Relaxed structures: Ti

Biaxial strain was applied to pure Ti in the (0001) plane. Positive strain is tensile. The atoms and the rest of the lattice relaxed, so that the only stress is the imposed one.

Ti (P63/mmc), -0.8% biaxial strain in the (0001) plane, relaxed in PBE:
{"group": "P6_3/mmc", "cell": {"a": 2.915, "c": 4.68}, "sites": [["Ti", "2c", "1/3", "2/3", 0.25]]}

Ti (P63/mmc), -1.6% biaxial strain in the (0001) plane, relaxed in PBE:
{"group": "P6_3/mmc", "cell": {"a": 2.892, "c": 4.71}, "sites": [["Ti", "2c", "1/3", "2/3", 0.25]]}

Ti (P63/mmc), -2.4% biaxial strain in the (0001) plane, relaxed in PBE:
{"group": "P6_3/mmc", "cell": {"a": 2.868, "c": 4.74}, "sites": [["Ti", "2c", "1/3", "2/3", 0.25]]}

Ti (P63/mmc), -2.4% biaxial strain in the (0001) plane, other dimensions held, relaxed in PBE:
{"group": "P6_3/mmc", "cell": {"a": 2.868, "c": 4.651}, "sites": [["Ti", "2c", "1/3", "2/3", 0.25]]}
